Relaxed structures: TiCoSi

The amount of As in TiCoSi was varied, by putting it in place of one Si atom (next to 6 Co and 3 Ti) in cells of 27 and 18 atoms. In each cell the atoms and the lattice relaxed.

As substituting for Si (next to 6 Co and 3 Ti) in TiCoSi (P-62m), 16.7% As, relaxed in PBEsol (GPAW):
{"group": "P-62m", "cell": {"a": 5.988, "c": 7.377}, "sites": [["As", "1a", 0, 0, 0], ["Co", "6i", 0, 0.7551, 0.2529], ["Si", "1b", 0, 0, 0.5], ["Si", "4h", "1/3", "2/3", 0.2495], ["Ti", "3f", 0, 0.4294, 0], ["Ti", "3g", 0, 0.4336, 0.5]]}
